Relaxed structures: Hf3SnSe7Te

In Hf3SnSe7Te, every Sn atom was replaced by V, Nb, Ta or Pt. Each began in the structure of Hf3SnSe7Te, and the atoms and the lattice relaxed within its symmetry.

Hf3SnSe7Te (P3m1), relaxed in rev-vdW-DF2 (VASP):
{"group": "P3m1", "cell": {"a": 3.783, "c": 25.196}, "sites": [["Hf", "1a", 0, 0, 0.2584], ["Hf", "1a", 0, 0, 0.5017], ["Hf", "1a", 0, 0, 0.745], ["Se", "1b", "1/3", "2/3", 0.3202], ["Se", "1b", "1/3", "2/3", 0.5636], ["Se", "1b", "1/3", "2/3", 0.8071], ["Se", "1c", "2/3", "1/3", 0.1961], ["Se", "1c", "2/3", "1/3", 0.4397], ["Se", "1c", "2/3", "1/3", 0.6831], ["Se", "1c", "2/3", "1/3", 0.9263], ["Sn", "1a", 0, 0, 0.9905], ["Te", "1b", "1/3", "2/3", 0.0684]]}

Hf3NbSe7Te (P3m1), relaxed in r2SCAN+rVV10 (VASP):
{"group": "P3m1", "cell": {"a": 3.712, "c": 25.247}, "sites": [["Hf", "1a", 0, 0, 0.2547], ["Hf", "1a", 0, 0, 0.5017], ["Hf", "1a", 0, 0, 0.7488], ["Nb", "1a", 0, 0, 0.9906], ["Se", "1b", "1/3", "2/3", 0.3168], ["Se", "1b", "1/3", "2/3", 0.5639], ["Se", "1b", "1/3", "2/3", 0.8111], ["Se", "1c", "2/3", "1/3", 0.1922], ["Se", "1c", "2/3", "1/3", 0.4394], ["Se", "1c", "2/3", "1/3", 0.6866], ["Se", "1c", "2/3", "1/3", 0.9306], ["Te", "1b", "1/3", "2/3", 0.0637]]}

Hf3TaSe7Te (P3m1), relaxed in rev-vdW-DF2 (VASP):
{"group": "P3m1", "cell": {"a": 3.694, "c": 25.026}, "sites": [["Hf", "1a", 0, 0, 0.2541], ["Hf", "1a", 0, 0, 0.5015], ["Hf", "1a", 0, 0, 0.7488], ["Se", "1b", "1/3", "2/3", 0.3178], ["Se", "1b", "1/3", "2/3", 0.5654], ["Se", "1b", "1/3", "2/3", 0.813], ["Se", "1c", "2/3", "1/3", 0.1898], ["Se", "1c", "2/3", "1/3", 0.4375], ["Se", "1c", "2/3", "1/3", 0.6851], ["Se", "1c", "2/3", "1/3", 0.9302], ["Ta", "1a", 0, 0, 0.9914], ["Te", "1b", "1/3", "2/3", 0.0654]]}

Hf3TaSe7Te (P3m1), relaxed in r2SCAN+rVV10 (VASP):
{"group": "P3m1", "cell": {"a": 3.713, "c": 25.241}, "sites": [["Hf", "1a", 0, 0, 0.2544], ["Hf", "1a", 0, 0, 0.5016], ["Hf", "1a", 0, 0, 0.7487], ["Se", "1b", "1/3", "2/3", 0.3166], ["Se", "1b", "1/3", "2/3", 0.5638], ["Se", "1b", "1/3", "2/3", 0.8111], ["Se", "1c", "2/3", "1/3", 0.1919], ["Se", "1c", "2/3", "1/3", 0.4393], ["Se", "1c", "2/3", "1/3", 0.6865], ["Se", "1c", "2/3", "1/3", 0.9315], ["Ta", "1a", 0, 0, 0.9911], ["Te", "1b", "1/3", "2/3", 0.0635]]}

Hf3PtSe7Te (P3m1), relaxed in r2SCAN+rVV10 (VASP):
{"group": "P3m1", "cell": {"a": 3.775, "c": 24.51}, "sites": [["Hf", "1a", 0, 0, 0.2491], ["Hf", "1a", 0, 0, 0.5017], ["Hf", "1a", 0, 0, 0.7542], ["Pt", "1a", 0, 0, 0.9935], ["Se", "1b", "1/3", "2/3", 0.312], ["Se", "1b", "1/3", "2/3", 0.5646], ["Se", "1b", "1/3", "2/3", 0.8172], ["Se", "1c", "2/3", "1/3", 0.1858], ["Se", "1c", "2/3", "1/3", 0.4386], ["Se", "1c", "2/3", "1/3", 0.6911], ["Se", "1c", "2/3", "1/3", 0.9392], ["Te", "1b", "1/3", "2/3", 0.0529]]}
